Relaxed structures: ScIn2AlO6

In ScIn2AlO6, every In atom was replaced by Ga, Y or Bi. Each began in the structure of ScIn2AlO6, and the atoms and the lattice relaxed within its symmetry.

ScBi2AlO6 (R3), relaxed in PBEsol (VASP):
{"group": "R3", "cell": {"a": 5.244, "c": 18.177}, "sites": [["Al", "3a", 0, 0, 0.6654], ["Bi", "3a", 0, 0, 0.1121], ["Bi", "3a", 0, 0, 0.8873], ["O", "9b", 0.035, 0.6803, 0.2739], ["O", "9b", 0.037, 0.3594, 0.3931], ["Sc", "3a", 0, 0, 0.3344]]}

ScGa2AlO6 (R3), held on the lattice of ScIn2AlO6, relaxed in PBEsol (VASP):
{"group": "R3", "cell": {"a": 5.279, "c": 14.063}, "sites": [["Al", "3a", 0, 0, 0.6478], ["Ga", "3a", 0, 0, 0.1411], ["Ga", "3a", 0, 0, 0.8558], ["O", "9b", 0.0111, 0.6526, 0.9174], ["O", "9b", 0.0201, 0.3002, 0.7496], ["Sc", "3a", 0, 0, 0.3544]]}
